Relaxed structures: YSc5N6

The amount of O in YSc5N6 was varied, by putting it in place of one N atom (site 3 of 3) in cells of 48 and 12 atoms. In each cell the atoms and the lattice relaxed.

YSc5N6 (P-3m1), relaxed in PBE (VASP):
{"group": "P-3m1", "cell": {"a": 3.243, "c": 15.882}, "sites": [["N", "2c", 0, 0, 0.2552], ["N", "2d", "1/3", "2/3", 0.4184], ["N", "2d", "1/3", "2/3", 0.9081], ["Sc", "1b", 0, 0, 0.5], ["Sc", "2d", "1/3", "2/3", 0.1737], ["Sc", "2d", "1/3", "2/3", 0.6632], ["Y", "1a", 0, 0, 0]]}

YSc5N6 (P-3m1), relaxed in revTPSS (VASP):
{"group": "P-3m1", "cell": {"a": 3.238, "c": 15.863}, "sites": [["N", "2c", 0, 0, 0.2551], ["N", "2d", "1/3", "2/3", 0.4184], ["N", "2d", "1/3", "2/3", 0.9081], ["Sc", "1b", 0, 0, 0.5], ["Sc", "2d", "1/3", "2/3", 0.1736], ["Sc", "2d", "1/3", "2/3", 0.6632], ["Y", "1a", 0, 0, 0]]}

O substituting for N (site 3 of 3) in YSc5N6 (P-3m1), 4.17% O, relaxed in PBE (VASP):
{"group": "P3m1", "cell": {"a": 6.479, "c": 15.877}, "sites": [["N", "1a", 0, 0, 0.0922], ["N", "1b", "1/3", "2/3", 0.4203], ["N", "1b", "1/3", "2/3", 0.9069], ["N", "1c", "2/3", "1/3", 0.2564], ["N", "1c", "2/3", "1/3", 0.7428], ["N", "3d", 0, 0.5, 0.5816], ["N", "3d", 0.1656, 0.3313, 0.7433], ["N", "3d", 0.167, 0.334, 0.2559], ["N", "3d", 0.3312, 0.1656, 0.4198], ["N", "3d", 0.3339, 0.167, 0.9073], ["N", "3d", 0.5, 0, 0.0922], ["O", "1a", 0, 0, 0.5816], ["Sc", "1a", 0, 0, 0.3366], ["Sc", "1a", 0, 0, 0.8266], ["Sc", "1b", "1/3", "2/3", 0.1733], ["Sc", "1b", "1/3", "2/3", 0.6633], ["Sc", "1c", "2/3", "1/3", 0.4999], ["Sc", "3d", 0.001, 0.5005, 0.8276], ["Sc", "3d", 0.1693, 0.3387, 0.4981], ["Sc", "3d", 0.3329, 0.1665, 0.1732], ["Sc", "3d", 0.3386, 0.1693, 0.6651], ["Sc", "3d", 0.5005, 0.001, 0.3355], ["Y", "1c", "2/3", "1/3", 0.0003], ["Y", "3d", 0.1666, 0.3332, 0.0003]]}

O substituting for N (site 3 of 3) in YSc5N6 (P-3m1), 16.7% O, relaxed in PBE (VASP):
12
Lattice="3.2374 0 0 -1.6187 2.8036 0 0 0 15.8818" pbc="T T T"
Y 0 0 0.013
N 1.619 0.935 1.473
Sc 0 1.869 2.739
N 0 0 4.086
Sc 1.619 0.935 5.298
N 0 1.869 6.72
Sc 0 0 7.856
O 1.619 0.935 9.234
Sc 0 1.869 10.619
N 0 0 11.751
Sc 1.619 0.935 13.173
N 0 1.869 14.388

O substituting for N (site 3 of 3) in YSc5N6 (P-3m1), 16.7% O, relaxed in PBEsol (GPAW):
12
Lattice="3.1984 0 0 -1.5992 2.7699 0 0 0 15.6833" pbc="T T T"
Y 0 0 0.01
N 1.599 0.923 1.459
Sc 0 1.847 2.712
N 0 0 4.038
Sc 1.599 0.923 5.243
N 0 1.847 6.636
Sc 0 0 7.769
O 1.599 0.923 9.118
Sc 0 1.847 10.473
N 0 0 11.601
Sc 1.599 0.923 12.996
N 0 1.847 14.202

O substituting for N (site 3 of 3) in YSc5N6 (P-3m1), 16.7% O, relaxed in revTPSS (VASP):
12
Lattice="3.2318 0 0 -1.6159 2.7988 0 0 0 15.8385" pbc="T T T"
Y 0 0 0.009
N 1.616 0.933 1.469
Sc 0 1.866 2.736
N 0 0 4.074
Sc 1.616 0.933 5.296
N 0 1.866 6.699
Sc 0 0 7.848
O 1.616 0.933 9.21
Sc 0 1.866 10.576
N 0 0 11.721
Sc 1.616 0.933 13.126
N 0 1.866 14.347
